Orthorhombic GaAl3As3Bi from first principles

GaAl3As3Bi was derived from GaAl3As3Sb (Pmm2; itself made from AlAs by substitution) by replacing Sb by Bi.

How was it computed?
Structure relaxed by r2SCAN in our DFT code. Also run on that structure: the hybrid HSE06 (VASP).

Computing times, on virtual CPUs of a shared Intel Xeon server
Method | k-points | One run
r2SCAN (our DFT code) | 6×6×2 | 2.3 min on 1 CPU
MS1 (VASP) | 6×6×2 | not given
mBJ (VASP) | 6×6×2 | not given
M11 (VASP) | 4×4×1 | not given
HSE06 (VASP) | 4×4×1 | not given
One run is the wall time to compute the 8-atom cell from scratch, at fixed geometry with those k-points, plus any analysis of its bands, orbitals and charges, which differs between methods.

Spin-orbit coupling is left out of the properties listed below, though the crystal holds Bi. For the thermal conductivity, force constants were fitted to randomly displaced supercells, with k-meshes of their own, for the phonons' Boltzmann equation with three-phonon, four-phonon and isotope scattering. The crystal is perfect, ordered and at its 0 K volume, and conduction and scattering by electrons are left out. With r2SCAN or PBEsol, half of about 90 measured crystals came within a fifth and nine in ten within a factor of 2, not counting the softest and most anharmonic, for which no value is given. A random alloy can conduct several times less than an ordered one, and tens of times less if its masses differ widely. A learned potential lacks long-range dipole forces, and is typically 10 to 25% from DFT.

Where are the atoms?
The crystal is orthorhombic (Pmm2). Its primitive cell in fractional coordinates:
a, b, c = 4.13, 4.132, 11.692 Å; α, β, γ = 90°, 90°, 90°
Al 0 0 0.9929
Al 0 0 0.5203
Al 0.5 0.5 0.2297
Ga 0.5 0.5 0.7572
As 0.5 0 0.8757
As 0 0.5 0.6381
As 0 0.5 0.111
Bi 0.5 0 0.375

What is known of its stability?
At 0 K, r2SCAN finds no imaginary vibration at the zone centre.

What does the calculation predict?
Method | Band gap (eV) | Formation energy (eV/atom) | Volume per atom (Å³) | Mean lattice thermal conductivity at 300 K (W/(m K))
r2SCAN | 0.82 | −0.382 | 24.94 | 21.4
HSE06 | 1.12 | n/a | n/a | n/a

In r2SCAN the gap is direct; the valence edge is mainly Bi p and As p. M11 typically makes a semiconductor's gap 4.2 eV too wide. The hybrid M11 in the program VASP disagrees on the band gap, giving 5.31 eV. LDA in the program GPAW disagrees on the band gap, giving 0.30 eV.